Relaxed structures: Zr2Ni2GaSb

Films of Zr2Ni2GaSb with (110) faces were cut to different thicknesses. Each has the bulk's composition, and bare surfaces. Indices refer to the conventional cell of the ordered crystal (I-42d). The in-plane lattice was held at the bulk's, and all atoms relaxed.

Zr2Ni2GaSb (I-42d), relaxed in r2SCAN+rVV10:
{"group": "I-42d", "cell": {"a": 5.986, "c": 11.948}, "sites": [["Ga", "4a", 0, 0, 0], ["Ni", "8d", 0.2496, 0.75, 0.125], ["Sb", "4b", 0, 0, 0.5], ["Zr", "8c", 0, 0, 0.2428]]}

The (110) surface of Zr2Ni2GaSb (I-42d), 4.2 Å film, relaxed in r2SCAN:
12
Lattice="7.3445 -0.0008 0 -2.4351 6.9291 0 0 0 15.113" pbc="T T F"
Sb 1.265 6.905 6.27
Zr 1.232 1.73 6.634
Ni 3.697 2.586 6.63
Zr 3.709 5.171 6.586
Ga 6.019 3.54 6.695
Ni -1.183 6.05 6.661
Ga 2.347 3.541 8.418
Zr 4.904 1.729 8.479
Ni 0.024 2.586 8.484
Zr 0.037 5.171 8.527
Ni 2.489 6.049 8.452
Sb -2.407 6.906 8.843

The (110) surface of Zr2Ni2GaSb (I-42d), 4.2 Å film, relaxed in PBEsol:
12
Lattice="7.2927 0.0001 0 -2.4172 6.8804 0 0 0 15.113" pbc="T T F"
Sb 1.257 6.85 6.278
Ni 3.671 2.569 6.607
Zr 3.682 5.143 6.583
Zr 1.217 1.715 6.65
Ga 5.985 3.516 6.694
Ni -1.176 6.009 6.659
Ga 2.339 3.516 8.419
Zr 4.863 1.715 8.463
Ni 0.024 2.569 8.506
Zr 0.036 5.143 8.53
Ni 2.47 6.009 8.454
Sb -2.389 6.85 8.835

The (110) surface of Zr2Ni2GaSb (I-42d), 4.2 Å film, relaxed in r2SCAN+rVV10:
12
Lattice="7.3213 -0.0003 0 -2.427 6.9073 0 0 0 15.113" pbc="T T F"
Sb 1.26 6.881 6.271
Zr 1.222 1.723 6.628
Ni 3.688 2.575 6.626
Zr 3.698 5.16 6.577
Ga 6.002 3.531 6.703
Ni -1.177 6.031 6.661
Ga 2.341 3.531 8.41
Zr 4.882 1.723 8.485
Ni 0.027 2.575 8.487
Zr 0.037 5.16 8.536
Ni 2.483 6.031 8.453
Sb -2.4 6.882 8.842

The (110) surface of Zr2Ni2GaSb (I-42d), 6.3 Å film, relaxed in r2SCAN:
18
Lattice="7.3445 -0.0008 0 -2.4351 6.9291 0 0 0 17.2213" pbc="T T F"
Sb 1.252 6.901 6.295
Zr 3.65 5.14 6.51
Zr 1.279 1.782 6.596
Ni 3.686 2.611 6.615
Ni -1.211 6.034 6.613
Ga 5.956 3.587 6.678
Zr 4.882 1.744 8.611
Ni 0.067 2.573 8.591
Ga 2.485 3.443 8.611
Zr 0.106 5.128 8.611
Ni 2.504 6.012 8.631
Sb -2.415 6.915 8.611
Ga 3.499 0.12 10.543
Ni 3.668 2.585 10.607
Zr 3.652 5.131 10.626
Ni -1.185 6.071 10.609
Zr 1.27 1.781 10.711
Sb -1.186 3.46 10.926

The (110) surface of Zr2Ni2GaSb (I-42d), 6.3 Å film, relaxed in PBEsol:
18
Lattice="7.2927 0.0001 0 -2.4172 6.8804 0 0 0 17.2213" pbc="T T F"
Sb 1.246 6.853 6.313
Zr 3.624 5.109 6.525
Zr 1.268 1.768 6.601
Ni 3.661 2.588 6.617
Ni -1.199 5.996 6.61
Ga 5.923 3.556 6.691
Zr 4.847 1.733 8.611
Ni 0.063 2.558 8.597
Ga 2.468 3.419 8.611
Zr 0.095 5.101 8.611
Ni 2.482 5.973 8.624
Sb -2.396 6.865 8.611
Ga 3.484 0.114 10.531
Ni 3.648 2.569 10.604
Zr 3.628 5.099 10.62
Ni -1.179 6.024 10.612
Zr 1.257 1.768 10.697
Sb -1.177 3.433 10.908

The (110) surface of Zr2Ni2GaSb (I-42d), 6.3 Å film, relaxed in r2SCAN+rVV10:
18
Lattice="7.3213 -0.0003 0 -2.427 6.9073 0 0 0 17.2213" pbc="T T F"
Sb 1.248 6.88 6.3
Zr 3.638 5.125 6.509
Zr 1.267 1.782 6.591
Ni 3.676 2.601 6.616
Ni -1.206 6.016 6.613
Ga 5.942 3.573 6.68
Zr 4.868 1.738 8.611
Ni 0.068 2.563 8.594
Ga 2.478 3.431 8.611
Zr 0.106 5.112 8.611
Ni 2.499 5.993 8.627
Sb -2.405 6.892 8.611
Ga 3.493 0.116 10.541
Ni 3.659 2.577 10.605
Zr 3.633 5.121 10.63
Ni -1.181 6.051 10.608
Zr 1.265 1.776 10.713
Sb -1.183 3.449 10.921

The (110) surface of Zr2Ni2GaSb (I-42d), 8.4 Å film, relaxed in r2SCAN:
24
Lattice="7.3445 -0.0008 0 -2.4351 6.9291 0 0 0 19.3296" pbc="T T F"
Sb 1.254 6.909 6.248
Zr 3.655 5.13 6.477
Zr 1.284 1.794 6.592
Ni 3.662 2.613 6.64
Ni -1.205 6.049 6.634
Ga 5.939 3.585 6.738
Zr 4.82 1.692 8.622
Ni 0.045 2.597 8.567
Ga 2.482 3.46 8.62
Zr 0.133 5.191 8.597
Ni 2.495 6.02 8.562
Sb 4.91 6.923 8.616
Zr 1.35 1.726 10.732
Sb 6.128 3.459 10.713
Zr 3.603 5.157 10.707
Ga 1.265 6.925 10.709
Ni 3.712 2.555 10.767
Ni -1.172 6.062 10.762
Ga 7.156 0.12 12.592
Ni 0.012 2.584 12.695
Zr 0.067 5.258 12.738
Ni 2.445 6.078 12.69
Zr 4.872 1.665 12.853
Sb 2.472 3.444 13.082

The (110) surface of Zr2Ni2GaSb (I-42d), 8.4 Å film, relaxed in PBEsol:
24
Lattice="7.2927 0.0001 0 -2.4172 6.8804 0 0 0 19.3296" pbc="T T F"
Sb 1.247 6.859 6.271
Zr 3.627 5.105 6.501
Zr 1.272 1.769 6.607
Ni 3.642 2.59 6.647
Ni -1.199 6.01 6.638
Ga 5.904 3.56 6.754
Zr 4.791 1.679 8.628
Ni 0.042 2.581 8.577
Ga 2.465 3.434 8.625
Zr 0.125 5.162 8.607
Ni 2.476 5.98 8.568
Sb -2.413 6.875 8.629
Zr 1.333 1.721 10.723
Sb -1.204 3.435 10.7
Zr 3.582 5.119 10.702
Ga 1.257 6.874 10.705
Ni 3.685 2.54 10.761
Ni -1.166 6.021 10.752
Ga 7.113 0.12 12.575
Ni 0.01 2.57 12.692
Zr 0.064 5.21 12.723
Ni 2.434 6.03 12.683
Zr 4.836 1.665 12.829
Sb 2.456 3.419 13.058

The (110) surface of Zr2Ni2GaSb (I-42d), 8.4 Å film, relaxed in r2SCAN+rVV10:
24
Lattice="7.3213 -0.0003 0 -2.427 6.9073 0 0 0 19.3296" pbc="T T F"
Sb 1.251 6.888 6.257
Zr 3.643 5.117 6.478
Zr 1.272 1.793 6.589
Ni 3.652 2.604 6.644
Ni -1.201 6.031 6.636
Ga 5.923 3.572 6.743
Zr 4.806 1.687 8.625
Ni 0.046 2.588 8.573
Ga 2.476 3.448 8.622
Zr 0.132 5.174 8.601
Ni 2.489 6.001 8.565
Sb -2.424 6.901 8.619
Zr 1.346 1.721 10.729
Sb -1.21 3.447 10.711
Zr 3.593 5.14 10.705
Ga 1.262 6.902 10.708
Ni 3.702 2.547 10.765
Ni -1.167 6.041 10.757
Ga 7.137 0.118 12.587
Ni 0.012 2.577 12.693
Zr 0.058 5.246 12.74
Ni 2.438 6.057 12.686
Zr 4.856 1.663 12.852
Sb 2.464 3.435 13.073

The (110) surface of Zr2Ni2GaSb (I-42d), 10.5 Å film, relaxed in r2SCAN:
30
Lattice="7.3445 -0.0008 0 -2.4351 6.9291 0 0 0 21.4379" pbc="T T F"
Sb 1.248 6.919 6.252
Zr 3.634 5.13 6.465
Zr 1.282 1.82 6.587
Ni 3.656 2.622 6.636
Ni -1.205 6.046 6.603
Ga 5.925 3.589 6.722
Zr 4.82 1.695 8.619
Ni 0.042 2.588 8.568
Ga 2.482 3.465 8.641
Zr 0.128 5.184 8.577
Ni 2.498 6.022 8.573
Sb 4.911 6.918 8.574
Zr 1.318 1.668 10.719
Ni 3.68 2.575 10.736
Sb -1.206 3.456 10.719
Zr 3.638 5.227 10.719
Ni -1.191 6.068 10.701
Ga 1.262 6.911 10.719
Zr 0.019 5.284 12.819
Ga 4.917 6.902 12.797
Zr 4.951 1.625 12.861
Ni 0.027 2.567 12.869
Sb 2.465 3.466 12.864
Ni 2.51 6.04 12.865
Ga 5.941 3.613 14.716
Ni 3.696 2.596 14.835
Ni -1.242 6.075 14.802
Zr 1.162 1.651 14.851
Zr 3.728 5.263 14.973
Sb 1.25 6.921 15.186

The (110) surface of Zr2Ni2GaSb (I-42d), 10.5 Å film, relaxed in PBEsol:
30
Lattice="7.2927 0.0001 0 -2.4172 6.8804 0 0 0 21.4379" pbc="T T F"
Sb 1.242 6.869 6.281
Zr 3.608 5.105 6.495
Zr 1.266 1.798 6.607
Ni -1.198 6.009 6.617
Ni 3.633 2.597 6.653
Ga 5.887 3.564 6.75
Zr 4.791 1.682 8.632
Ni 0.04 2.571 8.584
Zr 0.121 5.152 8.593
Ni 2.479 5.982 8.584
Sb -2.413 6.869 8.594
Ga 2.465 3.439 8.653
Zr 1.304 1.66 10.719
Ni 3.656 2.558 10.735
Sb -1.196 3.432 10.719
Zr 3.619 5.187 10.719
Ni -1.181 6.023 10.703
Ga 1.256 6.862 10.719
Zr 4.91 1.618 12.845
Sb 2.45 3.44 12.844
Zr 0.022 5.243 12.806
Ga -2.407 6.856 12.785
Ni 0.026 2.551 12.854
Ni 2.491 5.999 12.854
Ga 5.902 3.585 14.688
Zr 1.161 1.65 14.831
Ni 3.664 2.579 14.821
Ni -1.226 6.033 14.785
Zr 3.692 5.225 14.943
Sb 1.244 6.872 15.156

The (110) surface of Zr2Ni2GaSb (I-42d), 10.5 Å film, relaxed in r2SCAN+rVV10:
30
Lattice="7.3213 -0.0003 0 -2.427 6.9073 0 0 0 21.4379" pbc="T T F"
Sb 1.244 6.898 6.264
Zr 3.623 5.117 6.47
Zr 1.269 1.819 6.588
Ni 3.646 2.612 6.643
Ni -1.202 6.028 6.609
Ga 5.91 3.577 6.731
Zr 4.806 1.689 8.624
Ni 0.042 2.579 8.576
Ga 2.475 3.454 8.645
Zr 0.127 5.168 8.584
Ni 2.491 6.004 8.578
Sb -2.423 6.896 8.58
Zr 1.313 1.664 10.719
Ni 3.67 2.568 10.736
Sb -1.201 3.445 10.719
Zr 3.628 5.21 10.719
Ni -1.186 6.048 10.701
Ga 1.259 6.889 10.719
Zr 0.02 5.266 12.814
Ga -2.418 6.881 12.792
Zr 4.935 1.62 12.854
Ni 0.028 2.559 12.861
Sb 2.459 3.454 12.858
Ni 2.503 6.02 12.86
Ga 5.926 3.599 14.707
Ni 3.683 2.589 14.829
Ni -1.236 6.055 14.795
Zr 1.152 1.653 14.85
Zr 3.714 5.246 14.968
Sb 1.246 6.9 15.174
